GdMo4Si2 (P42/mnm)

The starting structure is that of SmRe4Si2 (P42/mnm), with Sm replaced by Gd, and Re replaced by Mo.

Method
VASP relaxed the atoms and the lattice in PBE+U, with PBE PAW potentials (Si, Mo_pv, Gd), a 520 eV cutoff, Gaussian smearing of 0.1 eV, U = 6 eV on Gd f and 4×4×6 k-points along the computed cell's own vectors. The spins are collinear and spin–orbit coupling is left out, so no moment has an orbital part. An atom's moment is the part within a sphere round it, so the atoms' moments needn't add up to the cell's. In a test, a search of spin orders like the one below ended with antiparallel spins for three in four known antiferromagnets, and with parallel ones for seven in eight ferromagnets.

Computing times, on virtual CPUs of a shared server
Method | k-points | Work | Runs | Total CPU time
PBE+U (VASP) | 4×4×6 | 1 cell of 14 atoms, relaxed | 6 | 20 h
A total includes any relaxation, mostly from another method's geometry, and further runs for band edges, spin states, other properties or references, whose cells and meshes can differ.

A machine-learned potential finds that the relaxed structure, once disturbed, distorts and gains about 63 meV per atom or more. The PBE+U formation energy is against the pure elements, each relaxed by the same method, and has no fitted corrections. In a test on known compounds, such values lay typically 0.05 eV per atom from measured enthalpies, and over 0.18 in one case of ten. It doesn't show whether the crystal is stable against other compounds.

Structure
The crystal is tetragonal (P42/mnm). Its 14-atom cell in extended XYZ format, in Å:
14
Lattice="7.4375 0 0 0 7.4375 0 0 0 4.3417" pbc="T T T"
Si 5.256 5.256 2.171
Si 2.181 2.181 2.171
Si 1.538 5.9 0
Si 5.9 1.538 0
Mo 4.488 1.127 2.171
Mo 2.95 6.311 2.171
Mo 0.769 2.592 0
Mo 6.668 4.845 0
Mo 1.127 4.488 2.171
Mo 6.311 2.95 2.171
Mo 2.592 0.769 0
Mo 4.845 6.668 0
Gd 3.719 3.719 0
Gd 0 0 2.171

Spin moments in μB, in the same order of atoms:
PBE+U: −0.01 −0.01 −0.01 −0.01 0.00 0.00 0.00 0.00 0.00 0.00 0.00 0.00 6.90 6.90

Results
Property | Method and value
Net spin moment of the 14-atom cell | PBE+U gives 14.42 μB
Formation energy | PBE+U gives −0.246 eV/atom
Volume | PBE+U gives 17.15 Å³ per atom

In PBE+U the state given has parallel spins, and no gap or one of under 0.1 eV. Its spins started with sizes of 7 μB on Gd. The crystal was first relaxed from a start with parallel spins, and two other patterns of signs were then tried at that geometry. The first state is the one given. The nearest other had antiparallel spins that cancel, and lay within 1 meV per atom of Gd of it, above or below. So small a difference leaves the true order open. The relaxation kept the symmetry of the atoms and their starting spins. Any distortions of under 0.02 Å were then averaged out.